Triclinic BaNi3Ga2 from first principles

The starting structure is a calculated one from the Alexandria database (agm003426172).

The geometry is from r2SCAN (our DFT code, 500 eV cutoff) under symmetry constraints. Single-point runs followed with the hybrid HSE06 (our DFT code) and the hybrid HSEsol (our DFT code). Values from PBEsol (our DFT code) follow a separate relaxation.

Computing times, on virtual CPUs of a shared AMD EPYC server
Method | k-points | One run
r2SCAN (our DFT code) | 8×5×5 | 2 min on 2 CPUs
r2SCAN (VASP) | 8×5×5 | not given
PBEsol (our DFT code) | 8×5×5 | 2.7 min on 1 CPU
r2SCAN (our DFT code, second run) | 8×5×5 | 88 s on 2 CPUs
HSEsol (our DFT code) | 8×5×5 | 1.8 min on 12 CPUs
HSE06 (our DFT code) | 8×5×5 | 2.4 min on 12 CPUs
One run is the wall time to compute the 12-atom cell from scratch, at fixed geometry with those k-points, plus any analysis of its bands, orbitals and charges, which differs between methods.

The properties listed below are for a state with no moment on Ni. HSE06 tends to make a metal's bands too wide and its moments too large, so a GGA is often nearer to measurement. HSEsol tends to make a metal's bands too wide and its moments too large, so a GGA is often nearer to measurement. HSEsol is HSE06's screened hybrid on PBEsol in place of PBE. The density of states is a broadened average over interpolated bands, and can be 20% or more from the value at the Fermi level itself.

The crystal is triclinic, P-1 (No. 2), with a = 4.217 Å, b = 7.611 Å, c = 7.921 Å, α = 64.2°, β = 77.3°, γ = 87.5°. Its sites are Ni 2i (0.947, 0.341, 0.022), 2i (0.287, 0.533, 0.400), 2i (0.379, 0.386, 0.173); Ga 2i (0.177, 0.580, 0.689), 2i (0.509, 0.749, 0.056); Ba 2i (0.143, 0.090, 0.696).

Formation energy (eV/atom): r2SCAN gives −0.303, PBEsol gives −0.318
Volume per atom (Å³): r2SCAN gives 18.56, PBEsol gives 17.80
Bulk modulus (GPa): PBEsol gives 56
Density of states within 0.4 eV of E_F (states/eV per atom): r2SCAN gives 0.66, HSE06 gives 0.44, PBEsol gives 0.68, HSEsol gives 0.44
Shear modulus (GPa): PBEsol gives 28
Debye temperature from elasticity (K): PBEsol gives 253
Highest phonon at Γ (cm⁻¹): PBEsol gives 283

It has no band gap in r2SCAN. It has none in HSEsol or HSE06 either.

At 0 K, PBEsol finds no imaginary vibration at the zone centre. The machine-learned potential SevenNet-l3i5 relaxes the crystal into a higher symmetry, or very nearly so.